Relaxed structures: CaCoPdGe2

In CaCoPdGe2, every Co atom was replaced by Fe, Rh or Pt. Each began in the structure of CaCoPdGe2, and the atoms and the lattice relaxed within its symmetry.

CaCoPdGe2 (I-4m2), spin-polarized, relaxed in HSE06:
{"group": "I-4m2", "cell": {"a": 4.261, "c": 10.073}, "sites": [["Ca", "2a", 0, 0, 0], ["Co", "2c", 0, 0.5, 0.25], ["Ge", "4e", 0, 0, 0.3746], ["Pd", "2d", 0, 0.5, 0.75]]}

CaFePdGe2 (I-4m2), spin-polarized, not the ground state, relaxed in PBEsol:
{"group": "I-4m2", "cell": {"a": 4.129, "c": 10.168}, "sites": [["Ca", "2a", 0, 0, 0], ["Fe", "2c", 0, 0.5, 0.25], ["Ge", "4e", 0, 0, 0.3738], ["Pd", "2d", 0, 0.5, 0.75]]}

CaFePdGe2 (I-4m2), spin-polarized, not the ground state, relaxed in HSE06:
{"group": "I-4m2", "cell": {"a": 4.228, "c": 10.362}, "sites": [["Ca", "2a", 0, 0, 0], ["Fe", "2c", 0, 0.5, 0.25], ["Ge", "4e", 0, 0, 0.3796], ["Pd", "2d", 0, 0.5, 0.75]]}

CaRhPdGe2 (I-4m2), relaxed in PBEsol:
{"group": "I-4m2", "cell": {"a": 4.134, "c": 10.427}, "sites": [["Ca", "2a", 0, 0, 0], ["Ge", "4e", 0, 0, 0.3785], ["Pd", "2d", 0, 0.5, 0.75], ["Rh", "2c", 0, 0.5, 0.25]]}

CaRhPdGe2 (I-4m2), relaxed in HSE06:
{"group": "I-4m2", "cell": {"a": 4.177, "c": 10.394}, "sites": [["Ca", "2a", 0, 0, 0], ["Ge", "4e", 0, 0, 0.3769], ["Pd", "2d", 0, 0.5, 0.75], ["Rh", "2c", 0, 0.5, 0.25]]}

CaPtPdGe2 (I-4m2), relaxed in r2SCAN:
{"group": "I-4m2", "cell": {"a": 4.32, "c": 10.091}, "sites": [["Ca", "2a", 0, 0, 0], ["Ge", "4e", 0, 0, 0.3748], ["Pd", "2d", 0, 0.5, 0.75], ["Pt", "2c", 0, 0.5, 0.25]]}

CaPtPdGe2 (I-4m2), relaxed in HSE06:
{"group": "I-4m2", "cell": {"a": 4.339, "c": 10.036}, "sites": [["Ca", "2a", 0, 0, 0], ["Ge", "4e", 0, 0, 0.3739], ["Pd", "2d", 0, 0.5, 0.75], ["Pt", "2c", 0, 0.5, 0.25]]}

CaPtPdGe2 (I-4m2), held on the lattice of CaCoPdGe2, relaxed in r2SCAN:
{"group": "I-4m2", "cell": {"a": 4.16, "c": 10.169}, "sites": [["Ca", "2a", 0, 0, 0], ["Ge", "4e", 0, 0, 0.3807], ["Pd", "2d", 0, 0.5, 0.75], ["Pt", "2c", 0, 0.5, 0.25]]}

CaPtPdGe2 (I-4m2), held on the lattice of CaCoPdGe2, relaxed in PBEsol:
{"group": "I-4m2", "cell": {"a": 4.074, "c": 10.273}, "sites": [["Ca", "2a", 0, 0, 0], ["Ge", "4e", 0, 0, 0.3835], ["Pd", "2d", 0, 0.5, 0.75], ["Pt", "2c", 0, 0.5, 0.25]]}

CaPtPdGe2 (I-4m2), held on the lattice of CaCoPdGe2, relaxed in HSE06:
{"group": "I-4m2", "cell": {"a": 4.26, "c": 10.075}, "sites": [["Ca", "2a", 0, 0, 0], ["Ge", "4e", 0, 0, 0.3773], ["Pd", "2d", 0, 0.5, 0.75], ["Pt", "2c", 0, 0.5, 0.25]]}
